Relaxed structures: Pb3SnS3Se

Films of Pb3SnS3Se with (11-20) faces were cut to different thicknesses. Each has the bulk's composition, and bare surfaces. The in-plane lattice was held at the bulk's, and all atoms relaxed.

The (11-20) surface of Pb3SnS3Se (R3m), 4.2 Å film, relaxed in HSE06:
16
Lattice="14.0354 0.0022 0 -1.274 7.2091 0 0 0 15.0896" pbc="T T F"
Pb 8.274 2.835 6.442
Pb 12.137 0.838 6.491
Sn 4.515 4.746 6.499
Pb 0.789 6.414 6.525
Se 13.384 3.476 6.734
S 3.268 1.701 6.916
S 9.462 5.276 6.998
S 5.597 7.165 6.99
S 10.099 1.671 8.092
S 6.234 3.561 8.1
S 2.631 5.305 8.174
Se 12.747 7.081 8.355
Sn 5.152 1.142 8.59
Pb 1.426 2.809 8.565
Pb 11.5 4.443 8.599
Pb 7.637 6.439 8.648

The (11-20) surface of Pb3SnS3Se (R3m), 4.2 Å film, relaxed in PBEsol:
16
Lattice="13.8648 0.0005 0 -1.2594 7.1264 0 0 0 15.0896" pbc="T T F"
Pb 11.964 0.788 6.536
Pb 8.133 2.709 6.488
Sn 4.43 4.562 6.536
Pb 0.744 6.324 6.547
Se -0.608 3.51 6.674
S 3.258 1.792 6.867
S 9.376 5.26 6.929
S 5.562 7.125 6.906
S 10.006 1.697 8.161
S 6.192 3.562 8.183
S 2.628 5.355 8.222
Se -1.238 7.073 8.415
Pb 1.374 2.761 8.543
Sn 5.06 0.999 8.553
Pb 11.334 4.351 8.554
Pb 7.503 6.272 8.602

The (11-20) surface of Pb3SnS3Se (R3m), 4.2 Å film, relaxed in r2SCAN:
16
Lattice="14.0401 -0.0001 0 -1.2756 7.2183 0 0 0 15.0896" pbc="T T F"
Pb 8.279 2.834 6.428
Pb 12.142 0.832 6.479
Sn 4.517 4.762 6.487
Pb 0.786 6.423 6.513
Se 13.387 3.475 6.737
S 3.268 1.701 6.922
S 9.465 5.278 7.001
S 5.598 7.177 6.997
S 10.102 1.669 8.089
S 6.236 3.568 8.092
S 2.631 5.31 8.168
Se 12.749 7.084 8.353
Sn 5.154 1.153 8.603
Pb 1.423 2.814 8.576
Pb 11.504 4.441 8.611
Pb 7.641 6.443 8.662

The (11-20) surface of Pb3SnS3Se (R3m), 6.3 Å film, relaxed in HSE06:
24
Lattice="14.0354 0.0022 0 -1.274 7.2091 0 0 0 17.1792" pbc="T T F"
Se 13.314 3.407 6.457
Pb 0.898 6.498 6.527
Pb 12.154 1.062 6.586
Pb 8.286 2.937 6.609
Sn 4.592 4.806 6.615
S 9.41 5.166 6.608
S 5.568 6.979 6.642
S 3.217 1.563 6.694
Sn 5.059 0.913 8.59
S 10.136 1.804 8.59
Pb 1.36 2.731 8.59
S 6.264 3.664 8.59
Pb 11.434 4.469 8.59
S 2.669 5.456 8.59
Pb 7.64 6.312 8.59
Se -1.198 7.163 8.59
S 3.217 1.563 10.485
S 5.568 6.979 10.537
Pb 12.154 1.062 10.593
Pb 8.286 2.937 10.57
Sn 4.592 4.806 10.564
S 9.41 5.166 10.572
Se 13.314 3.407 10.723
Pb 0.898 6.498 10.652

The (11-20) surface of Pb3SnS3Se (R3m), 6.3 Å film, relaxed in PBEsol:
24
Lattice="13.8648 0.0005 0 -1.2594 7.1264 0 0 0 17.1792" pbc="T T F"
Se 13.164 3.387 6.48
Pb 0.888 6.4 6.517
Pb 12.006 1.011 6.621
Pb 8.164 2.881 6.629
Sn 4.502 4.729 6.621
S 9.304 5.133 6.619
S 3.21 1.569 6.716
S 5.48 6.939 6.69
Sn 5.015 0.909 8.59
S 10.005 1.768 8.59
Pb 1.351 2.723 8.59
S 6.158 3.592 8.59
Pb 11.307 4.424 8.59
S 2.63 5.39 8.59
Pb 7.551 6.24 8.59
Se -1.147 7.068 8.59
S 3.21 1.569 10.463
Pb 8.164 2.881 10.55
S 5.48 6.939 10.489
Pb 12.006 1.011 10.558
Sn 4.502 4.729 10.558
S 9.304 5.133 10.56
Se 13.164 3.387 10.699
Pb 0.888 6.4 10.662

The (11-20) surface of Pb3SnS3Se (R3m), 6.3 Å film, relaxed in r2SCAN:
24
Lattice="14.0401 -0.0001 0 -1.2756 7.2183 0 0 0 17.1792" pbc="T T F"
Se 13.322 3.41 6.459
Pb 0.898 6.496 6.516
Pb 12.156 1.051 6.585
Pb 8.275 2.933 6.607
Sn 4.586 4.815 6.602
S 9.411 5.174 6.605
S 3.233 1.562 6.698
S 5.563 7.001 6.656
Sn 5.068 0.923 8.59
S 10.132 1.8 8.59
Pb 1.371 2.748 8.59
S 6.244 3.662 8.59
Pb 11.444 4.48 8.59
S 2.674 5.456 8.59
Pb 7.65 6.326 8.59
Se -1.192 7.168 8.59
S 3.233 1.562 10.481
S 5.563 7.001 10.523
Pb 12.156 1.051 10.594
Pb 8.275 2.933 10.572
Sn 4.586 4.815 10.577
S 9.411 5.174 10.574
Se 13.322 3.41 10.72
Pb 0.898 6.496 10.663

The (11-20) surface of Pb3SnS3Se (R3m), 8.4 Å film, relaxed in HSE06:
32
Lattice="14.0354 0.0022 0 -1.274 7.2091 0 0 0 19.2688" pbc="T T F"
Pb 8.337 2.84 6.29
Sn 4.533 4.768 6.339
Pb 0.799 6.467 6.313
Pb 12.099 0.9 6.378
Se 13.375 3.492 6.495
S 3.286 1.696 6.661
S 9.443 5.294 6.734
S 5.614 7.137 6.727
S 6.278 3.54 7.92
S 2.597 5.371 8.009
S 10.102 1.68 8.077
Se 12.764 7.117 8.211
Sn 5.133 1.047 8.341
Pb 1.401 2.804 8.356
Pb 11.484 4.431 8.403
Pb 7.607 6.319 8.461
Pb 8.244 2.714 10.808
Pb 12.121 0.826 10.866
Sn 4.496 4.652 10.928
Pb 0.764 6.409 10.912
Se 13.401 3.512 11.058
S 9.465 5.284 11.192
S 3.234 1.766 11.259
S 5.641 7.144 11.349
S 10.08 1.689 12.535
S 6.251 3.532 12.542
S 2.649 5.301 12.608
Se 12.738 7.096 12.774
Sn 5.17 1.164 12.93
Pb 11.462 4.505 12.891
Pb 1.436 2.863 12.956
Pb 7.7 6.445 12.979

The (11-20) surface of Pb3SnS3Se (R3m), 8.4 Å film, relaxed in PBEsol:
32
Lattice="13.8648 0.0005 0 -1.2594 7.1264 0 0 0 19.2688" pbc="T T F"
Pb 8.198 2.751 6.441
Pb 0.795 6.371 6.435
Pb 11.927 0.882 6.467
Se 13.227 3.499 6.509
Sn 4.466 4.641 6.531
S 3.272 1.734 6.732
S 9.34 5.257 6.735
S 5.559 7.07 6.796
S 10.004 1.69 8.224
S 6.226 3.514 8.157
S 2.574 5.361 8.223
Se -1.246 7.073 8.307
Pb 1.353 2.749 8.424
Pb 11.321 4.38 8.432
Sn 5.048 0.958 8.459
Pb 7.519 6.212 8.535
Pb 8.149 2.649 10.734
Pb 11.951 0.816 10.837
Sn 4.419 4.521 10.809
Pb 0.724 6.313 10.845
S 3.204 1.798 11.046
Se -0.616 3.51 10.962
S 9.374 5.253 11.045
S 5.596 7.077 11.112
S 9.97 1.694 12.534
S 6.189 3.506 12.472
S 2.643 5.297 12.536
Sn 5.096 1.078 12.738
Pb 1.424 2.807 12.834
Pb 11.298 4.445 12.802
Pb 7.568 6.314 12.828
Se 12.598 7.062 12.76

The (11-20) surface of Pb3SnS3Se (R3m), 8.4 Å film, relaxed in r2SCAN:
32
Lattice="14.0401 -0.0001 0 -1.2756 7.2183 0 0 0 19.2688" pbc="T T F"
Pb 8.349 2.838 6.286
Sn 4.535 4.788 6.331
Pb 0.794 6.476 6.302
Pb 12.102 0.899 6.375
Se 13.38 3.489 6.523
S 3.288 1.695 6.676
S 9.439 5.298 6.763
S 5.616 7.148 6.75
S 6.278 3.54 7.913
S 2.594 5.378 8.008
S 10.104 1.673 8.093
Se 12.767 7.118 8.209
Sn 5.135 1.057 8.363
Pb 1.411 2.809 8.387
Pb 11.485 4.435 8.436
Pb 7.604 6.322 8.503
Pb 12.123 0.825 10.833
Pb 8.242 2.712 10.765
Sn 4.497 4.667 10.906
Pb 0.773 6.418 10.882
Se 13.405 3.509 11.059
S 9.466 5.283 11.176
S 3.232 1.769 11.261
S 5.64 7.15 11.355
S 10.077 1.689 12.506
S 6.254 3.539 12.518
S 2.65 5.304 12.593
Se 12.742 7.098 12.746
Sn 5.173 1.179 12.938
Pb 11.464 4.508 12.893
Pb 1.431 2.867 12.967
Pb 7.711 6.447 12.983

The (11-20) surface of Pb3SnS3Se (R3m), 10.4 Å film, relaxed in HSE06:
40
Lattice="14.0354 0.0022 0 -1.274 7.2091 0 0 0 21.3583" pbc="T T F"
Se 13.351 3.476 6.4
Pb 12.099 1.067 6.492
Pb 8.32 2.914 6.498
Pb 0.914 6.484 6.519
Sn 4.586 4.829 6.609
S 9.426 5.255 6.557
S 3.304 1.618 6.702
S 5.57 7.113 6.716
S 6.315 3.64 8.327
S 10.123 1.798 8.41
Pb 11.431 4.471 8.382
Se -1.26 7.186 8.383
Sn 5.109 0.951 8.502
Pb 1.372 2.728 8.459
S 2.686 5.437 8.454
Pb 7.648 6.294 8.496
Pb 12.109 0.976 10.679
S 3.017 1.565 10.679
Pb 8.287 2.811 10.679
Se 13.288 3.4 10.679
Sn 4.549 4.641 10.679
S 9.426 5.109 10.679
Pb 0.762 6.408 10.679
S 5.633 6.812 10.679
Sn 5.109 0.951 12.856
S 10.123 1.798 12.949
Pb 1.372 2.728 12.9
S 2.686 5.437 12.904
Pb 7.648 6.294 12.862
S 6.315 3.64 13.031
Pb 11.431 4.471 12.976
Se -1.26 7.186 12.975
S 5.57 7.113 14.643
S 3.304 1.618 14.656
Sn 4.586 4.829 14.749
S 9.426 5.255 14.802
Pb 0.914 6.484 14.839
Pb 12.099 1.067 14.867
Pb 8.32 2.914 14.86
Se 13.351 3.476 14.958

The (11-20) surface of Pb3SnS3Se (R3m), 10.4 Å film, relaxed in PBEsol:
40
Lattice="13.8648 0.0005 0 -1.2594 7.1264 0 0 0 21.3583" pbc="T T F"
Pb 11.937 1.022 6.547
Se 13.219 3.448 6.452
Pb 8.19 2.847 6.583
S 9.301 5.212 6.61
Pb 0.883 6.396 6.56
S 3.266 1.63 6.737
Sn 4.529 4.73 6.677
S 5.517 7.027 6.756
Pb 11.296 4.426 8.435
Se -1.246 7.104 8.443
S 10.001 1.761 8.464
Pb 1.361 2.717 8.494
S 6.23 3.569 8.46
S 2.64 5.373 8.513
Sn 5.044 0.935 8.57
Pb 7.553 6.23 8.554
Pb 11.945 0.938 10.679
S 3.088 1.578 10.679
Pb 8.172 2.762 10.679
Se 13.143 3.401 10.679
Sn 4.466 4.58 10.679
S 9.351 5.099 10.679
Pb 0.761 6.312 10.679
S 5.527 6.83 10.679
Sn 5.044 0.935 12.788
S 2.64 5.373 12.845
Pb 7.553 6.23 12.804
S 10.001 1.761 12.895
Pb 1.361 2.717 12.864
S 6.23 3.569 12.899
Pb 11.296 4.426 12.923
Se -1.246 7.104 12.916
S 3.266 1.63 14.621
S 5.517 7.027 14.603
Sn 4.529 4.73 14.682
S 9.301 5.212 14.749
Pb 11.937 1.022 14.811
Pb 8.19 2.847 14.776
Pb 0.883 6.396 14.798
Se 13.219 3.448 14.906

The (11-20) surface of Pb3SnS3Se (R3m), 10.4 Å film, relaxed in r2SCAN:
40
Lattice="14.0401 -0.0001 0 -1.2756 7.2183 0 0 0 21.3583" pbc="T T F"
Se 13.365 3.477 6.406
Pb 12.099 1.06 6.487
Pb 8.321 2.911 6.484
Pb 0.909 6.488 6.514
Sn 4.588 4.843 6.592
S 9.429 5.267 6.556
S 3.311 1.622 6.709
S 5.575 7.131 6.723
S 6.311 3.638 8.314
S 10.119 1.795 8.412
Pb 11.436 4.48 8.389
Se -1.263 7.194 8.385
Sn 5.114 0.967 8.512
Pb 1.378 2.742 8.463
S 2.692 5.442 8.453
Pb 7.656 6.306 8.502
Pb 12.1 0.963 10.679
S 3.033 1.554 10.679
Pb 8.267 2.801 10.679
Se 13.285 3.398 10.679
Sn 4.534 4.646 10.679
S 9.429 5.106 10.679
Pb 0.764 6.395 10.679
S 5.629 6.82 10.679
Sn 5.114 0.967 12.847
S 10.119 1.795 12.946
Pb 1.378 2.742 12.895
S 2.692 5.442 12.905
Pb 7.656 6.306 12.856
S 6.311 3.638 13.045
Pb 11.436 4.48 12.969
Se -1.263 7.194 12.973
S 3.311 1.622 14.649
S 5.575 7.131 14.635
Sn 4.588 4.843 14.767
S 9.429 5.267 14.803
Pb 0.909 6.488 14.845
Pb 12.099 1.06 14.871
Pb 8.321 2.911 14.874
Se 13.365 3.477 14.952
